Relaxed structures: MgZnO2

Biaxial strain was applied to MgZnO2 in the (0001) plane. Positive strain is tensile. The atoms and the rest of the lattice relaxed, so that the only stress is the imposed one.

MgZnO2 (P3m1), -1.5% biaxial strain in the (0001) plane, relaxed in LDA (CP2K):
{"group": "P3m1", "cell": {"a": 3.201, "c": 5.17}, "sites": [["Mg", "1a", 0, 0, 0.9961], ["O", "1a", 0, 0, 0.3792], ["O", "1b", "1/3", "2/3", 0.8815], ["Zn", "1b", "1/3", "2/3", 0.5038]]}

MgZnO2 (P3m1), -0.75% biaxial strain in the (0001) plane, relaxed in LDA (CP2K):
{"group": "P3m1", "cell": {"a": 3.226, "c": 5.126}, "sites": [["Mg", "1a", 0, 0, 0.9937], ["O", "1a", 0, 0, 0.3816], ["O", "1b", "1/3", "2/3", 0.8836], ["Zn", "1b", "1/3", "2/3", 0.5017]]}

MgZnO2 (P3m1), +0.75% biaxial strain in the (0001) plane, relaxed in PBEsol (Quantum ESPRESSO):
{"group": "P3m1", "cell": {"a": 3.29, "c": 5.075}, "sites": [["Mg", "1a", 0, 0, 0.991], ["O", "1a", 0, 0, 0.3838], ["O", "1b", "1/3", "2/3", 0.8882], ["Zn", "1b", "1/3", "2/3", 0.4976]]}

MgZnO2 (P3m1), +0.75% biaxial strain in the (0001) plane, relaxed in LDA (CP2K):
{"group": "P3m1", "cell": {"a": 3.275, "c": 5.041}, "sites": [["Mg", "1a", 0, 0, 0.9906], ["O", "1a", 0, 0, 0.3859], ["O", "1b", "1/3", "2/3", 0.887], ["Zn", "1b", "1/3", "2/3", 0.4971]]}

MgZnO2 (P3m1), +1.5% biaxial strain in the (0001) plane, relaxed in PBEsol (Quantum ESPRESSO):
{"group": "P3m1", "cell": {"a": 3.314, "c": 5.023}, "sites": [["Mg", "1a", 0, 0, 0.9886], ["O", "1a", 0, 0, 0.3865], ["O", "1b", "1/3", "2/3", 0.8905], ["Zn", "1b", "1/3", "2/3", 0.495]]}

MgZnO2 (P3m1), +1.5% biaxial strain in the (0001) plane, relaxed in LDA (CP2K):
{"group": "P3m1", "cell": {"a": 3.299, "c": 4.979}, "sites": [["Mg", "1a", 0, 0, 0.9868], ["O", "1a", 0, 0, 0.3893], ["O", "1b", "1/3", "2/3", 0.89], ["Zn", "1b", "1/3", "2/3", 0.4944]]}

MgZnO2 (P3m1), +1.5% biaxial strain in the (0001) plane, other dimensions held, relaxed in PBEsol (Quantum ESPRESSO):
{"group": "P3m1", "cell": {"a": 3.314, "c": 5.124}, "sites": [["Mg", "1a", 0, 0, 0.9915], ["O", "1a", 0, 0, 0.3836], ["O", "1b", "1/3", "2/3", 0.8873], ["Zn", "1b", "1/3", "2/3", 0.4983]]}

MgZnO2 (P3m1), +1.5% biaxial strain in the (0001) plane, other dimensions held, relaxed in LDA (CP2K):
{"group": "P3m1", "cell": {"a": 3.299, "c": 5.085}, "sites": [["Mg", "1a", 0, 0, 0.991], ["O", "1a", 0, 0, 0.3858], ["O", "1b", "1/3", "2/3", 0.8861], ["Zn", "1b", "1/3", "2/3", 0.4977]]}
